Relaxed structures: RhNi4Al5

Films of RhNi4Al5 with (110) faces were cut to different thicknesses. Each has the bulk's composition, and bare surfaces. The in-plane lattice was held at the bulk's, and all atoms relaxed.

The (110) surface of RhNi4Al5 (P4/mmm), 4.1 Å film, relaxed in r2SCAN:
20
Lattice="14.4206 0 0 0 4.0903 0 0 0 15.0433" pbc="T T F"
Al 4.376 0 6.424
Al 7.21 0 6.435
Al 10.045 0 6.424
Al 1.497 0 6.464
Al 12.923 0 6.464
Rh 0 2.045 6.498
Ni 2.977 2.045 6.62
Ni 5.79 2.045 6.611
Ni 8.63 2.045 6.611
Ni 11.444 2.045 6.62
Ni 2.977 0 8.424
Ni 5.79 0 8.432
Ni 8.63 0 8.432
Ni 11.444 0 8.424
Rh 0 0 8.546
Al 1.497 2.045 8.579
Al 4.376 2.045 8.619
Al 7.21 2.045 8.608
Al 10.045 2.045 8.619
Al 12.923 2.045 8.579

The (110) surface of RhNi4Al5 (P4/mmm), 4.1 Å film, relaxed in PBEsol:
20
Lattice="14.4133 0 0 0 4.0866 0 0 0 15.0433" pbc="T T F"
Al 1.491 0 6.438
Al 4.37 0 6.409
Al 7.207 0 6.417
Al 10.043 0 6.409
Al 12.923 0 6.438
Rh 0 2.043 6.515
Ni 2.965 2.043 6.638
Ni 5.787 2.043 6.627
Ni 8.626 2.043 6.627
Ni 11.448 2.043 6.638
Ni 2.965 0 8.405
Ni 5.787 0 8.416
Ni 8.626 0 8.416
Ni 11.448 0 8.405
Rh 0 0 8.528
Al 1.491 2.043 8.605
Al 4.37 2.043 8.634
Al 7.207 2.043 8.626
Al 10.043 2.043 8.634
Al 12.923 2.043 8.605

The (110) surface of RhNi4Al5 (P4/mmm), 6.1 Å film, relaxed in r2SCAN:
30
Lattice="14.4206 0 0 0 4.0903 0 0 0 17.0866" pbc="T T F"
Al 1.516 0 6.389
Al 4.349 0 6.432
Al 10.072 0 6.432
Al 12.904 0 6.389
Al 7.21 0 6.474
Rh 0 2.045 6.506
Ni 2.932 2.045 6.632
Ni 5.759 2.045 6.644
Ni 8.661 2.045 6.644
Ni 11.488 2.045 6.632
Rh 0 0 8.543
Ni 2.9 0 8.543
Ni 5.75 0 8.543
Ni 8.67 0 8.543
Ni 11.52 0 8.543
Al 1.47 2.045 8.543
Al 4.335 2.045 8.543
Al 7.21 2.045 8.543
Al 10.085 2.045 8.543
Al 12.951 2.045 8.543
Ni 5.759 2.045 10.442
Ni 8.661 2.045 10.442
Ni 2.932 2.045 10.454
Ni 11.488 2.045 10.454
Al 7.21 0 10.612
Rh 0 2.045 10.581
Al 1.516 0 10.698
Al 4.349 0 10.655
Al 10.072 0 10.655
Al 12.904 0 10.698

The (110) surface of RhNi4Al5 (P4/mmm), 6.1 Å film, relaxed in PBEsol:
30
Lattice="14.4133 0 0 0 4.0866 0 0 0 17.0866" pbc="T T F"
Al 1.504 0 6.38
Al 4.342 0 6.435
Al 10.072 0 6.435
Al 12.909 0 6.38
Al 7.207 0 6.473
Rh 0 2.043 6.514
Ni 2.924 2.043 6.632
Ni 5.755 2.043 6.646
Ni 8.658 2.043 6.646
Ni 11.489 2.043 6.632
Rh 0 0 8.543
Ni 2.893 0 8.543
Ni 5.747 0 8.543
Ni 8.666 0 8.543
Ni 11.521 0 8.543
Al 1.468 2.043 8.543
Al 4.329 2.043 8.543
Al 7.207 2.043 8.543
Al 10.084 2.043 8.543
Al 12.945 2.043 8.543
Ni 5.755 2.043 10.441
Ni 8.658 2.043 10.441
Ni 2.924 2.043 10.455
Ni 11.489 2.043 10.455
Al 7.207 0 10.614
Rh 0 2.043 10.572
Al 1.504 0 10.707
Al 4.342 0 10.651
Al 10.072 0 10.651
Al 12.909 0 10.707

The (110) surface of RhNi4Al5 (P4/mmm), 8.2 Å film, relaxed in r2SCAN:
40
Lattice="14.4206 0 0 0 4.0903 0 0 0 19.1298" pbc="T T F"
Al 1.527 0 6.373
Al 12.893 0 6.373
Al 4.356 0 6.465
Al 7.21 0 6.501
Al 10.064 0 6.465
Rh 0 2.045 6.48
Ni 2.935 2.045 6.606
Ni 5.766 2.045 6.649
Ni 8.655 2.045 6.649
Ni 11.486 2.045 6.606
Rh 0 0 8.547
Al 1.487 2.045 8.496
Al 4.328 2.045 8.542
Al 7.21 2.045 8.55
Al 10.093 2.045 8.542
Al 12.934 2.045 8.496
Ni 2.893 0 8.58
Ni 5.748 0 8.593
Ni 8.672 0 8.593
Ni 11.528 0 8.58
Ni 2.893 2.045 10.55
Ni 5.748 2.045 10.536
Ni 8.672 2.045 10.536
Ni 11.528 2.045 10.55
Al 1.487 0 10.634
Al 4.328 0 10.588
Al 7.21 0 10.58
Al 10.093 0 10.588
Al 12.934 0 10.634
Rh 0 2.045 10.583
Ni 2.935 0 12.524
Ni 5.766 0 12.481
Ni 8.655 0 12.481
Ni 11.486 0 12.524
Rh 0 0 12.649
Al 7.21 2.045 12.629
Al 4.356 2.045 12.665
Al 10.064 2.045 12.665
Al 1.527 2.045 12.757
Al 12.893 2.045 12.757

The (110) surface of RhNi4Al5 (P4/mmm), 8.2 Å film, relaxed in PBEsol:
40
Lattice="14.4133 0 0 0 4.0866 0 0 0 19.1298" pbc="T T F"
Al 1.513 0 6.359
Al 12.9 0 6.359
Al 4.349 0 6.462
Al 7.207 0 6.497
Al 10.064 0 6.462
Rh 0 2.043 6.492
Ni 2.927 2.043 6.606
Ni 11.487 2.043 6.606
Ni 5.762 2.043 6.651
Ni 8.651 2.043 6.651
Rh 0 0 8.549
Al 1.484 2.043 8.502
Al 4.323 2.043 8.545
Al 10.091 2.043 8.545
Al 12.929 2.043 8.502
Ni 2.889 0 8.575
Ni 5.744 0 8.592
Ni 8.669 0 8.592
Ni 11.524 0 8.575
Al 7.207 2.043 8.552
Ni 5.744 2.043 10.538
Ni 8.669 2.043 10.538
Al 1.484 0 10.628
Al 4.323 0 10.585
Al 7.207 0 10.577
Al 10.091 0 10.585
Al 12.929 0 10.628
Rh 0 2.043 10.58
Ni 2.889 2.043 10.554
Ni 11.524 2.043 10.554
Ni 2.927 0 12.524
Ni 5.762 0 12.479
Ni 8.651 0 12.479
Ni 11.487 0 12.524
Rh 0 0 12.638
Al 7.207 2.043 12.633
Al 4.349 2.043 12.667
Al 10.064 2.043 12.667
Al 1.513 2.043 12.77
Al 12.9 2.043 12.77
